Trigonal Sc4AuAg2In from first principles

The starting structure is a calculated one from the Alexandria database (agm004799210).

Method
r2SCAN: meta-GGA DFT, gave the structure
HSE06: hybrid DFT, relaxed for itself
PBEsol: plane-wave DFT, relaxed for itself

Computing times, on virtual CPUs of a shared AMD EPYC server
Method | k-points | One run
r2SCAN | 8×8×8 | 74 s on 1 CPU
PBEsol | 8×8×8 | 53 s on 1 CPU
r2SCAN+SOC | 8×8×8 | 89 s on 2 CPUs
HSE06 | 7×7×7 | 45 s on 8 CPUs
One run is the wall time to compute the 8-atom cell from scratch, at fixed geometry with those k-points, plus any analysis of its bands, orbitals and charges, which differs between methods.

HSE06 tends to make a metal's bands too wide and its moments too large, so a GGA is often nearer to measurement. The density of states is a broadened average over interpolated bands, and can be 20% or more from the value at the Fermi level itself.

Structure
The crystal is trigonal (R-3m). Its primitive cell in fractional coordinates:
a, b, c = 4.871, 4.871, 8.415 Å; α, β, γ = 90°, 106.83°, 60°
Sc 0.7618 0.1191 0.6427
Sc 0.2382 0.8809 0.3573
Sc 0.2598 0.3701 0.8896
Sc 0.7402 0.6299 0.1104
Ag 0.5131 0.2435 0.2696
Ag 0.4869 0.7565 0.7304
In 0 0.5 0.5
Au 0 0 0

Properties
Property | Method and value
Formation energy (eV/atom) | r2SCAN gives −0.527, HSE06 gives −0.521, PBEsol gives −0.505
Volume per atom (Å³) | r2SCAN gives 20.37, HSE06 gives 20.57, PBEsol gives 19.80
Bulk modulus (GPa) | r2SCAN gives 91, HSE06 gives 89, PBEsol gives 94
Density of states at E_F (states/eV per atom) | r2SCAN gives 0.72, HSE06 gives 0.55, PBEsol gives 0.89
Shear modulus (GPa) | r2SCAN gives 35, HSE06 gives 39, PBEsol gives 33
Debye temperature from elasticity (K) | r2SCAN gives 269, HSE06 gives 285, PBEsol gives 262

It has no band gap in r2SCAN, and the states at the Fermi level are mainly Sc d. It has none in HSE06 either.

Stability
At 0 K, PBEsol finds no imaginary vibration at the zone centre.